Relaxed structures from a DFT study of Sr on Zr's site in ZrO2 (Pca21)

They can include metastable forms and reference structures, such as a clean host or a free molecule. Learned potentials proposed many of the starting structures, and made any amorphous part.

A periodic cell (O64SrZr31, charge -2), relaxed in r2SCAN:
96
Lattice="10.5722 0 0 5.2861 -10.1442 0 5.2861 0 -10.1948" pbc="T T T"
Sr 10.666 -8.906 -10.162
Zr 16.021 -3.886 -10.188
Zr 13.349 -1.201 -10.182
O 14.631 -9.955 -8.921
O 11.979 -5.283 -8.932
O 17.271 -5.272 -8.908
O 9.329 -4.879 -8.933
O 14.644 -4.901 -8.921
O 11.94 -0.213 -8.931
O 19.778 -10.09 -8.809
O 6.764 -0.281 -8.812
O 16.582 -7.969 -8.358
O 8.68 -7.302 -8.417
O 13.946 -7.285 -8.392
O 11.282 -2.902 -8.367
O 13.936 -2.288 -8.38
O 8.656 -2.218 -8.362
O 5.981 -2.911 -8.342
O 11.353 -7.922 -8.056
Zr 18.339 -8.993 -7.672
Zr 15.697 -6.266 -7.666
Zr 7.758 -3.892 -7.661
Zr 13.047 -3.925 -7.655
Zr 10.395 -1.196 -7.674
Zr 13.051 -8.978 -7.617
Zr 10.39 -6.248 -7.631
Zr 5.121 -1.19 -7.638
O 14.451 -9.977 -6.365
O 6.502 -5.269 -6.37
O 11.79 -5.274 -6.354
O 9.138 -4.882 -6.367
O 14.439 -4.894 -6.38
O 11.8 -0.202 -6.396
O 9.155 -9.941 -6.326
O 6.499 -0.208 -6.317
O 7.235 -7.959 -5.833
O 15.159 -7.261 -5.836
O 9.874 -7.235 -5.78
O 7.223 -2.884 -5.823
O 12.514 -2.894 -5.809
O 4.572 -2.195 -5.812
O 9.87 -2.197 -5.825
O 12.571 -8.015 -5.688
Zr 10.741 -8.952 -5.094
Zr 16.031 -8.967 -5.121
Zr 8.093 -6.266 -5.094
Zr 13.383 -6.262 -5.094
Zr 5.454 -3.891 -5.114
Zr 10.732 -3.885 -5.097
Zr 8.096 -1.186 -5.092
Zr 13.378 -1.18 -5.098
O 11.986 -0.169 -3.874
O 9.366 -9.963 -3.811
O 14.652 -9.945 -3.836
O 11.994 -5.258 -3.819
O 6.729 -5.232 -3.838
O 9.359 -4.879 -3.824
O 14.632 -4.869 -3.845
O 6.718 -0.198 -3.796
O 5.994 -7.936 -3.306
O 8.662 -7.261 -3.3
O 13.915 -7.249 -3.285
O 5.983 -2.874 -3.282
O 11.265 -2.874 -3.272
O 3.34 -2.168 -3.261
O 8.642 -2.205 -3.303
O 11.264 -7.966 -3.24
Zr 7.764 -8.968 -2.559
Zr 13.052 -8.961 -2.555
Zr 10.412 -6.253 -2.559
Zr 5.115 -6.232 -2.571
Zr 7.766 -3.882 -2.562
Zr 13.037 -3.862 -2.557
Zr 5.13 -1.169 -2.537
Zr 10.414 -1.161 -2.534
O 14.311 -10.099 -1.356
O 1.351 -0.322 -1.369
O 9.176 -9.908 -1.268
O 11.801 -5.253 -1.281
O 6.503 -5.216 -1.296
O 9.151 -4.869 -1.285
O 3.859 -4.726 -1.297
O 6.468 -0.171 -1.262
O 7.352 -7.86 -0.859
O 4.499 -7.02 -0.834
O 12.538 -7.973 -0.707
O 9.937 -7.205 -0.707
O 1.937 -2.908 -0.677
O 7.203 -2.878 -0.743
O 9.871 -2.201 -0.711
O 4.588 -2.144 -0.698
Zr 10.723 -8.949 -0.009
Zr 8.102 -6.249 -0.021
Zr 13.386 -6.217 -0.043
Zr 5.428 -3.884 -0.019
Zr 2.789 -1.153 -0.015

A periodic cell (O64SrZr31), relaxed in r2SCAN:
96
Lattice="10.5722 0 0 5.2861 -10.1442 0 5.2861 0 -10.1948" pbc="T T T"
Zr 13.429 -6.108 -10.18
Zr 16.004 -3.829 -10.176
Zr 13.312 -1.197 -10.175
Zr 18.53 -6.192 -10.115
Sr 10.576 -9.08 -10.048
O 14.634 -9.961 -8.931
O 11.976 -5.272 -8.924
O 17.254 -5.251 -8.883
O 9.315 -4.887 -8.926
O 14.644 -4.904 -8.908
O 11.909 -0.194 -8.938
O 6.772 -0.3 -8.8
O 14.428 -0.011 -8.733
O 8.743 -7.358 -8.522
O 16.61 -7.913 -8.423
O 13.932 -7.291 -8.435
O 11.281 -2.898 -8.399
O 13.944 -2.336 -8.402
O 8.662 -2.215 -8.375
O 5.986 -2.917 -8.319
O 11.339 -7.955 -8.006
Zr 18.321 -9.004 -7.663
Zr 10.391 -1.206 -7.671
Zr 13.05 -8.976 -7.605
Zr 10.401 -6.256 -7.619
Zr 15.671 -6.277 -7.631
Zr 7.778 -3.868 -7.63
Zr 13.031 -3.91 -7.619
Zr 5.115 -1.22 -7.6
O 14.451 -9.985 -6.375
O 6.496 -5.27 -6.377
O 9.137 -4.9 -6.362
O 14.421 -4.908 -6.363
O 11.801 -0.21 -6.403
O 9.148 -9.94 -6.296
O 11.78 -5.288 -6.324
O 6.5 -0.213 -6.312
O 7.216 -7.949 -5.886
O 15.139 -7.268 -5.838
O 9.853 -7.245 -5.781
O 7.221 -2.879 -5.819
O 12.492 -2.894 -5.816
O 4.55 -2.2 -5.812
O 9.862 -2.213 -5.832
O 12.581 -8.023 -5.648
Zr 10.736 -8.959 -5.099
Zr 16.017 -8.979 -5.146
Zr 8.091 -6.285 -5.107
Zr 13.372 -6.266 -5.051
Zr 5.45 -3.882 -5.14
Zr 10.729 -3.884 -5.071
Zr 8.093 -1.173 -5.092
Zr 13.37 -1.197 -5.1
O 6.722 -5.219 -3.872
O 11.974 -0.183 -3.886
O 9.336 -9.96 -3.797
O 14.647 -9.929 -3.844
O 12.002 -5.263 -3.777
O 9.345 -4.887 -3.815
O 14.632 -4.82 -3.831
O 6.696 -0.199 -3.802
O 6.04 -7.937 -3.391
O 8.625 -7.267 -3.277
O 5.995 -2.852 -3.32
O 3.322 -2.185 -3.255
O 8.667 -2.172 -3.306
O 11.261 -7.944 -3.24
O 13.999 -7.241 -3.215
O 11.287 -2.892 -3.236
Zr 5.238 -6.182 -2.696
Zr 7.742 -9.023 -2.63
Zr 13.043 -8.952 -2.589
Zr 10.383 -6.25 -2.559
Zr 7.776 -3.838 -2.588
Zr 5.118 -1.186 -2.552
Zr 13.055 -3.896 -2.513
Zr 10.403 -1.157 -2.539
O 14.269 -10.094 -1.362
O 6.55 -5.065 -1.36
O 1.345 -0.28 -1.368
O 3.877 -5.107 -1.265
O 9.164 -4.8 -1.266
O 6.417 -0.138 -1.267
O 9.111 -9.884 -1.247
O 11.737 -5.264 -1.236
O 6.938 -7.626 -0.906
O 5.518 -7.111 -0.847
O 7.192 -2.824 -0.764
O 4.539 -2.225 -0.764
O 12.605 -7.934 -0.731
O 9.755 -7.261 -0.748
O 1.975 -2.957 -0.658
O 9.903 -2.138 -0.689
Zr 10.699 -8.954 -0.008
Zr 5.43 -3.89 -0.014
Zr 2.778 -1.158 -0.009

A periodic cell (O64SrZr31, charge +2), relaxed in r2SCAN:
96
Lattice="10.5722 0 0 5.2861 -10.1442 0 5.2861 0 -10.1948" pbc="T T T"
Sr 10.481 -8.861 -10.156
Zr 16.023 -3.822 -10.17
Zr 18.489 -6.216 -10.102
Zr 10.649 -3.806 -10.066
Zr 13.598 -6.12 -9.981
O 14.599 -9.927 -8.951
O 11.909 -0.215 -8.951
O 19.718 -10.139 -8.85
O 9.304 -4.891 -8.902
O 6.687 -0.217 -8.889
O 12.028 -5.233 -8.849
O 17.282 -5.238 -8.83
O 14.747 -4.896 -8.837
O 8.794 -7.382 -8.58
O 16.65 -7.906 -8.443
O 6.013 -2.868 -8.351
O 11.271 -2.861 -8.37
O 13.935 -2.332 -8.446
O 8.66 -2.189 -8.404
O 14.019 -7.273 -8.294
O 11.393 -7.867 -8.143
Zr 18.331 -9.01 -7.696
Zr 5.101 -1.18 -7.674
Zr 10.372 -1.146 -7.672
Zr 13.006 -8.979 -7.641
Zr 10.405 -6.241 -7.601
Zr 13.054 -3.882 -7.567
Zr 7.777 -3.83 -7.604
Zr 15.76 -6.294 -7.528
O 9.157 -9.935 -6.357
O 14.465 -9.927 -6.389
O 14.413 -4.914 -6.355
O 6.504 -0.201 -6.369
O 11.812 -0.195 -6.418
O 11.756 -5.263 -6.298
O 6.51 -5.219 -6.317
O 9.13 -4.88 -6.34
O 17.756 -7.921 -5.9
O 4.532 -2.2 -5.868
O 9.842 -2.188 -5.855
O 9.836 -7.259 -5.817
O 7.201 -2.856 -5.799
O 12.471 -2.89 -5.797
O 12.546 -8.021 -5.699
O 15.185 -7.19 -5.66
Zr 10.719 -8.966 -5.116
Zr 16.014 -8.988 -5.13
Zr 8.091 -6.277 -5.093
Zr 13.294 -6.255 -5.102
Zr 10.698 -3.863 -5.059
Zr 5.432 -3.839 -5.124
Zr 13.367 -1.189 -5.134
Zr 8.09 -1.148 -5.13
O 14.616 -9.955 -3.851
O 14.552 -4.802 -3.861
O 11.958 -0.201 -3.905
O 9.319 -9.982 -3.841
O 6.678 -5.266 -3.793
O 11.964 -5.287 -3.759
O 9.329 -4.903 -3.797
O 6.662 -0.243 -3.833
O 5.975 -8.005 -3.263
O 8.622 -7.292 -3.298
O 5.982 -2.908 -3.274
O 3.314 -2.194 -3.273
O 8.659 -2.218 -3.342
O 11.231 -7.988 -3.237
O 13.921 -7.277 -3.243
O 11.276 -2.902 -3.225
Zr 5.04 -6.24 -2.858
Zr 7.766 -9.05 -2.669
Zr 12.996 -9.022 -2.599
Zr 7.814 -3.832 -2.621
Zr 5.086 -1.212 -2.573
Zr 10.375 -6.275 -2.535
Zr 13.016 -3.893 -2.521
Zr 10.407 -1.147 -2.535
O 14.268 -10.121 -1.374
O 1.304 -0.219 -1.368
O 9.116 -9.894 -1.277
O 3.92 -5.246 -1.273
O 6.431 -0.219 -1.28
O 11.74 -5.261 -1.216
O 9.141 -4.852 -1.235
O 6.523 -5.345 -1.124
O 7.19 -7.644 -0.872
O 6.019 -6.771 -0.907
O 7.158 -3.039 -0.769
O 4.523 -2.225 -0.763
O 12.629 -7.976 -0.747
O 9.84 -7.268 -0.691
O 1.972 -2.939 -0.678
O 9.854 -2.19 -0.737
Zr 10.734 -8.99 -0.021
Zr 8.029 -1.257 -0.012
Zr 2.736 -1.124 -0.02

A periodic cell (O64SrZr31, charge -1, atomic moments summing to 0.9 μB), relaxed in r2SCAN:
96
Lattice="10.5722 0 0 5.2861 -10.1442 0 5.2861 0 -10.1948" pbc="T T T"
Sr 10.639 -8.851 -10.187
Zr 10.736 -3.899 -10.185
Zr 16.002 -3.876 -10.183
Zr 13.356 -1.188 -10.194
Zr 18.548 -6.234 -10.146
O 14.623 -9.959 -8.935
O 11.985 -5.285 -8.931
O 17.245 -5.255 -8.881
O 9.309 -4.87 -8.904
O 14.645 -4.902 -8.907
O 6.733 -0.249 -8.854
O 11.931 -0.221 -8.936
O 19.775 -10.077 -8.827
O 16.588 -7.957 -8.373
O 8.673 -7.309 -8.412
O 13.943 -7.287 -8.383
O 5.988 -2.894 -8.351
O 11.28 -2.913 -8.357
O 13.93 -2.28 -8.385
O 8.645 -2.199 -8.359
O 11.337 -7.929 -8.057
Zr 18.335 -9.009 -7.673
Zr 5.115 -1.175 -7.659
Zr 10.392 -1.197 -7.677
Zr 13.037 -8.98 -7.631
Zr 15.683 -6.271 -7.641
Zr 10.393 -6.244 -7.628
Zr 7.764 -3.874 -7.646
Zr 13.056 -3.92 -7.644
O 14.46 -9.97 -6.379
O 6.503 -5.265 -6.369
O 11.794 -5.282 -6.35
O 9.145 -4.88 -6.357
O 14.433 -4.9 -6.362
O 11.807 -0.215 -6.401
O 9.157 -9.939 -6.332
O 6.505 -0.212 -6.336
O 7.228 -7.964 -5.833
O 15.165 -7.256 -5.803
O 9.879 -7.236 -5.775
O 7.226 -2.884 -5.815
O 12.515 -2.902 -5.799
O 4.571 -2.191 -5.829
O 9.872 -2.197 -5.827
O 12.577 -8.027 -5.674
Zr 10.737 -8.963 -5.101
Zr 16.032 -8.988 -5.135
Zr 8.104 -6.275 -5.107
Zr 13.375 -6.274 -5.078
Zr 5.453 -3.872 -5.13
Zr 10.73 -3.891 -5.1
Zr 8.1 -1.181 -5.102
Zr 13.381 -1.184 -5.103
O 6.727 -5.243 -3.852
O 11.984 -0.173 -3.875
O 9.364 -9.973 -3.812
O 14.643 -9.94 -3.847
O 11.992 -5.267 -3.807
O 9.354 -4.879 -3.818
O 14.637 -4.86 -3.828
O 6.708 -0.211 -3.81
O 5.986 -7.956 -3.285
O 8.651 -7.267 -3.301
O 5.989 -2.884 -3.291
O 11.278 -2.889 -3.261
O 3.337 -2.189 -3.267
O 8.649 -2.199 -3.302
O 11.267 -7.973 -3.234
O 13.944 -7.242 -3.24
Zr 5.185 -6.219 -2.676
Zr 7.777 -8.983 -2.555
Zr 13.048 -8.973 -2.583
Zr 10.403 -6.261 -2.56
Zr 7.772 -3.876 -2.561
Zr 13.017 -3.868 -2.559
Zr 5.128 -1.189 -2.545
Zr 10.414 -1.154 -2.54
O 14.326 -10.078 -1.366
O 1.345 -0.316 -1.361
O 9.175 -9.933 -1.267
O 11.778 -5.267 -1.263
O 6.503 -5.203 -1.322
O 9.149 -4.871 -1.276
O 6.471 -0.176 -1.276
O 3.854 -4.846 -1.227
O 7.336 -7.851 -0.864
O 4.543 -6.805 -0.764
O 12.592 -7.994 -0.696
O 9.943 -7.222 -0.703
O 1.965 -2.949 -0.687
O 7.212 -2.878 -0.734
O 4.574 -2.201 -0.723
O 9.882 -2.191 -0.717
Zr 10.723 -8.969 -0.011
Zr 8.108 -6.252 -0.018
Zr 2.775 -1.162 -0.018

A periodic cell (O64SrZr31, charge +1, atomic moments summing to 0.9 μB), relaxed in r2SCAN:
96
Lattice="10.5722 0 0 5.2861 -10.1442 0 5.2861 0 -10.1948" pbc="T T T"
Zr 15.979 -3.831 -10.168
Sr 10.492 -8.912 -10.142
Zr 13.459 -6.158 -10.075
Zr 18.462 -6.214 -10.086
Zr 10.642 -3.823 -10.113
O 14.6 -9.936 -8.948
O 11.979 -5.223 -8.902
O 9.282 -4.879 -8.898
O 14.648 -4.904 -8.879
O 6.693 -0.234 -8.872
O 11.903 -0.194 -8.943
O 19.717 -10.121 -8.807
O 17.229 -5.23 -8.847
O 8.771 -7.366 -8.553
O 16.64 -7.894 -8.428
O 13.964 -7.28 -8.375
O 11.268 -2.866 -8.376
O 13.928 -2.316 -8.426
O 8.644 -2.19 -8.391
O 5.984 -2.885 -8.341
O 11.361 -7.894 -8.091
Zr 18.323 -9.006 -7.669
Zr 5.096 -1.187 -7.652
Zr 10.372 -1.165 -7.67
Zr 13.012 -8.978 -7.637
Zr 15.695 -6.273 -7.592
Zr 10.396 -6.237 -7.6
Zr 13.038 -3.89 -7.603
Zr 7.763 -3.841 -7.616
O 14.448 -9.953 -6.388
O 6.5 -0.204 -6.355
O 11.796 -0.195 -6.416
O 9.151 -9.942 -6.336
O 6.5 -5.254 -6.344
O 11.773 -5.279 -6.313
O 9.129 -4.885 -6.343
O 14.413 -4.906 -6.349
O 7.209 -7.951 -5.856
O 4.542 -2.207 -5.854
O 9.843 -7.253 -5.801
O 15.16 -7.242 -5.776
O 7.205 -2.871 -5.815
O 12.478 -2.895 -5.813
O 9.851 -2.2 -5.842
O 12.565 -8.02 -5.676
Zr 10.732 -8.961 -5.116
Zr 16.008 -8.98 -5.132
Zr 8.093 -6.281 -5.094
Zr 13.349 -6.267 -5.06
Zr 5.436 -3.867 -5.131
Zr 10.716 -3.876 -5.063
Zr 8.088 -1.165 -5.116
Zr 13.371 -1.208 -5.13
O 14.627 -9.944 -3.856
O 11.957 -0.214 -3.911
O 9.341 -9.988 -3.835
O 6.7 -5.259 -3.83
O 11.997 -5.277 -3.761
O 9.341 -4.896 -3.797
O 14.62 -4.83 -3.818
O 6.681 -0.22 -3.826
O 6.001 -7.982 -3.268
O 8.618 -7.285 -3.272
O 5.995 -2.873 -3.317
O 3.317 -2.198 -3.274
O 8.661 -2.197 -3.335
O 11.251 -7.962 -3.249
O 13.989 -7.265 -3.215
O 11.285 -2.908 -3.229
Zr 7.774 -9.075 -2.685
Zr 5.165 -6.201 -2.723
Zr 13.021 -8.984 -2.603
Zr 7.789 -3.832 -2.599
Zr 5.109 -1.202 -2.565
Zr 10.377 -6.271 -2.534
Zr 13.031 -3.896 -2.5
Zr 10.398 -1.163 -2.548
O 14.274 -10.103 -1.379
O 1.31 -0.272 -1.38
O 9.116 -9.893 -1.275
O 6.42 -4.999 -1.337
O 6.42 -0.161 -1.28
O 3.867 -5.244 -1.232
O 11.712 -5.24 -1.225
O 9.09 -4.859 -1.239
O 7.332 -7.906 -0.826
O 6.222 -6.978 -0.786
O 7.16 -2.858 -0.778
O 4.503 -2.23 -0.783
O 12.642 -7.964 -0.742
O 9.885 -7.227 -0.689
O 1.964 -2.954 -0.657
O 9.859 -2.179 -0.731
Zr 10.71 -8.964 -0.015
Zr 8.022 -1.204 -0.003
Zr 2.733 -1.133 -0.024

A periodic cell (O64SrZr31), relaxed in r2SCAN:
96
Lattice="10.5722 0 0 5.2861 -10.1442 0 5.2861 0 -10.1948" pbc="T T T"
Zr 16.058 -9.111 -10.179
Zr 10.676 -3.861 -10.187
Zr 16.047 -3.858 -10.188
Zr 13.383 -1.212 -10.19
Zr 13.336 -5.99 -10.04
O 14.605 -9.941 -8.915
O 17.247 -5.256 -8.894
O 9.308 -4.883 -8.927
O 14.635 -4.839 -8.902
O 11.936 -0.225 -8.932
O 19.791 -10.051 -8.847
O 11.942 -5.174 -8.842
O 6.76 -0.243 -8.832
O 16.562 -7.964 -8.395
O 8.663 -7.302 -8.436
O 5.981 -2.88 -8.357
O 8.639 -2.207 -8.364
O 13.94 -7.2 -8.35
O 11.256 -2.861 -8.337
O 13.921 -2.234 -8.346
O 11.398 -7.831 -8.171
Zr 18.337 -8.982 -7.673
Zr 5.126 -1.152 -7.657
Zr 13.045 -8.942 -7.626
Zr 15.706 -6.272 -7.634
Zr 10.363 -6.234 -7.611
Zr 7.74 -3.871 -7.644
Zr 13.026 -3.83 -7.566
Zr 10.367 -1.183 -7.641
O 14.439 -9.944 -6.351
O 9.115 -4.862 -6.351
O 14.432 -4.878 -6.371
O 11.792 -0.186 -6.399
O 9.157 -9.927 -6.348
O 6.491 -5.253 -6.349
O 11.761 -5.25 -6.324
O 6.498 -0.18 -6.331
O 7.212 -7.956 -5.823
O 9.849 -7.238 -5.816
O 15.166 -7.246 -5.807
O 7.201 -2.868 -5.807
O 12.486 -2.884 -5.768
O 4.566 -2.191 -5.823
O 9.849 -2.175 -5.81
O 12.538 -7.985 -5.733
Zr 16.014 -8.964 -5.104
Zr 10.744 -8.932 -5.113
Zr 8.066 -6.26 -5.098
Zr 13.364 -6.244 -5.114
Zr 5.439 -3.885 -5.101
Zr 10.697 -3.868 -5.084
Zr 8.083 -1.173 -5.083
Zr 13.388 -1.178 -5.135
O 11.985 -0.197 -3.897
O 9.361 -9.982 -3.849
O 14.651 -9.954 -3.824
O 6.706 -5.253 -3.805
O 11.961 -5.266 -3.806
O 9.334 -4.883 -3.814
O 14.598 -4.863 -3.84
O 6.71 -0.182 -3.792
O 11.249 -7.956 -3.263
O 8.679 -7.288 -3.347
O 13.912 -7.275 -3.343
O 3.341 -2.172 -3.271
O 8.628 -2.216 -3.277
O 6.043 -7.968 -3.178
O 5.981 -2.913 -3.241
O 11.242 -2.879 -3.243
Zr 7.844 -9.057 -2.68
Zr 5.063 -6.241 -2.579
Zr 10.402 -6.23 -2.629
Zr 13.027 -3.853 -2.565
Zr 5.135 -1.199 -2.553
Zr 13.047 -8.95 -2.546
Zr 7.754 -3.888 -2.542
Zr 10.412 -1.146 -2.524
O 1.395 -0.235 -1.381
O 14.318 -10.061 -1.343
O 9.223 -9.982 -1.312
O 11.746 -5.287 -1.262
O 9.168 -4.907 -1.26
O 3.841 -4.748 -1.287
O 6.517 -0.25 -1.259
O 6.479 -5.329 -1.211
O 4.367 -7.107 -0.901
O 12.301 -7.899 -0.762
O 8.029 -7.829 -0.824
O 9.491 -7.467 -0.765
O 7.235 -2.96 -0.684
O 1.937 -2.898 -0.696
O 9.883 -2.176 -0.702
O 4.596 -2.149 -0.688
Sr 5.422 -8.877 -0.003
Zr 13.355 -6.218 -0.032
Zr 2.784 -1.156 -0.012

A periodic cell (O64SrZr31, charge +1, atomic moments summing to 0.9 μB), relaxed in r2SCAN:
96
Lattice="10.5722 0 0 5.2861 -10.1442 0 5.2861 0 -10.1948" pbc="T T T"
Zr 16.058 -9.109 -10.189
Zr 16.045 -3.864 -10.189
Zr 13.306 -5.972 -10.096
O 19.794 -10.043 -8.853
O 14.608 -9.946 -8.908
O 17.251 -5.26 -8.887
O 11.928 -5.168 -8.856
O 9.288 -4.856 -8.929
O 14.622 -4.874 -8.909
O 11.937 -0.213 -8.93
O 6.742 -0.246 -8.827
O 16.527 -7.937 -8.398
O 8.728 -7.317 -8.426
O 5.963 -2.892 -8.351
O 13.831 -7.245 -8.331
O 11.244 -2.872 -8.333
O 8.626 -2.187 -8.348
O 13.912 -2.231 -8.346
O 11.533 -7.727 -8.238
Zr 18.335 -8.993 -7.663
Zr 5.108 -1.163 -7.658
Zr 13.077 -9.054 -7.595
Zr 15.708 -6.234 -7.611
Zr 10.34 -6.138 -7.604
Zr 7.723 -3.851 -7.646
Zr 13.024 -3.833 -7.574
Zr 10.381 -1.195 -7.637
O 9.157 -9.923 -6.358
O 6.483 -5.254 -6.355
O 9.113 -4.856 -6.36
O 14.423 -4.886 -6.376
O 11.795 -0.179 -6.399
O 14.452 -9.965 -6.337
O 11.758 -5.239 -6.325
O 6.495 -0.185 -6.337
O 7.216 -7.953 -5.819
O 15.165 -7.25 -5.807
O 9.862 -7.234 -5.839
O 7.202 -2.876 -5.795
O 12.49 -2.881 -5.771
O 4.564 -2.19 -5.819
O 9.856 -2.179 -5.803
O 12.537 -8.002 -5.742
Zr 16.019 -8.96 -5.09
Zr 10.744 -8.924 -5.105
Zr 8.07 -6.264 -5.091
Zr 13.356 -6.262 -5.118
Zr 5.43 -3.884 -5.093
Zr 10.705 -3.857 -5.068
Zr 8.087 -1.191 -5.062
Zr 13.389 -1.175 -5.131
O 9.361 -9.979 -3.855
O 11.986 -0.196 -3.894
O 14.65 -9.955 -3.821
O 6.703 -5.258 -3.816
O 11.962 -5.271 -3.806
O 9.335 -4.883 -3.822
O 14.589 -4.866 -3.846
O 6.708 -0.186 -3.796
O 11.249 -7.96 -3.256
O 8.683 -7.282 -3.339
O 13.911 -7.278 -3.342
O 3.346 -2.174 -3.267
O 8.635 -2.216 -3.27
O 6.042 -7.974 -3.169
O 5.982 -2.913 -3.238
O 11.249 -2.88 -3.236
Zr 7.85 -9.055 -2.68
Zr 13.05 -8.957 -2.551
Zr 5.057 -6.241 -2.594
Zr 10.414 -6.225 -2.634
Zr 7.754 -3.891 -2.558
Zr 13.033 -3.857 -2.566
Zr 5.137 -1.189 -2.561
Zr 10.42 -1.142 -2.523
O 1.404 -0.243 -1.378
O 14.327 -10.06 -1.344
O 9.236 -9.975 -1.314
O 11.753 -5.291 -1.262
O 9.175 -4.904 -1.274
O 3.849 -4.747 -1.29
O 6.528 -0.256 -1.263
O 6.482 -5.328 -1.232
O 4.367 -7.104 -0.899
O 8.006 -7.854 -0.802
O 12.305 -7.902 -0.752
O 9.45 -7.47 -0.721
O 7.239 -2.973 -0.682
O 1.942 -2.907 -0.682
O 9.885 -2.176 -0.696
O 4.596 -2.138 -0.682
Sr 5.431 -8.88 -0.014
Zr 13.355 -6.212 -0.042
Zr 5.391 -3.853 -0.007
Zr 2.788 -1.158 -0.018
Zr 8.099 -1.215 -0.001
